Crystal record: YMo2Si2C (P4/mmm)

The starting structure is a calculated one from the Alexandria database (agm002140577).

Structure relaxed by r2SCAN in our DFT code. Relaxed separately: PBEsol (our DFT code).

Computing times, on virtual CPUs of a shared AMD EPYC server
Method | k-points | One run
r2SCAN (our DFT code) | 8×8×7 | 34 s on 1 CPU
PBEsol (our DFT code) | 8×8×7 | 19 s on 1 CPU
rSCAN (VASP) | 8×8×7 | not given
SCAN+rVV10 (VASP) | 8×8×7 | not given
HSE06 (our DFT code) | 7×7×6 | 46 s on 2 CPUs
HISS (our DFT code) | 7×7×6 | 47 s on 2 CPUs
One run is the wall time to compute the 6-atom cell from scratch, at fixed geometry with those k-points, plus any analysis of its bands, orbitals and charges, which differs between methods.

The formation energy's elemental references include diamond-cubic C. The plasma energy is the unscreened one, from the bands' slopes on the Fermi surface, which was sampled on a fine grid of its own, and not on the k-mesh. It is not the plasmon's energy, which is shifted by transitions between bands. Among metals that have been measured, Drude fits to optical data mostly come within 10% of such values for simple and noble metals. They are up to about 40% lower for transition metals and their compounds, and lower still for strongly correlated ones. The mean over directions is a root mean square. The resistivity is only the part that phonons cause in a perfect, ordered crystal, by the Boltzmann equation with harmonic phonons and no thermal expansion. In tests, half of 74 compounds measured 1.1 to 2 times r2SCAN's value, or 1.2 to 2.1 times PBEsol's, in part from their defects. A quarter measured more, carbides often several times as much, and a few about a third less than was computed. The mean over directions is the inverse of the mean conductivity, and is near a polycrystal's value.

Property | r2SCAN | PBEsol
Formation energy (eV/atom) | −0.499 | −0.514
Volume per atom (Å³) | 15.56 | 15.27
Resistivity from phonons at 300 K (mean over directions), in μΩ cm | 59.0 | 50.8
Drude plasma energy (mean over directions), in eV | 4.03 | 3.91

It has no band gap in r2SCAN, and the states at the Fermi level are mainly Mo d. It has none in HSE06 or HISS either.

At 0 K, r2SCAN finds no imaginary vibration in a supercell of 108 atoms.

The crystal is tetragonal (P4/mmm). Its primitive cell in POSCAR format:
YMo2Si2C
1.0
4.2019 0 0
0 4.2019 0
0 0 5.289
C Si Y Mo
1 2 1 2
Direct
0 0 0.5
0.5 0.5 0.2211
0.5 0.5 0.7789
0 0 0
0 0.5 0.5
0.5 0 0.5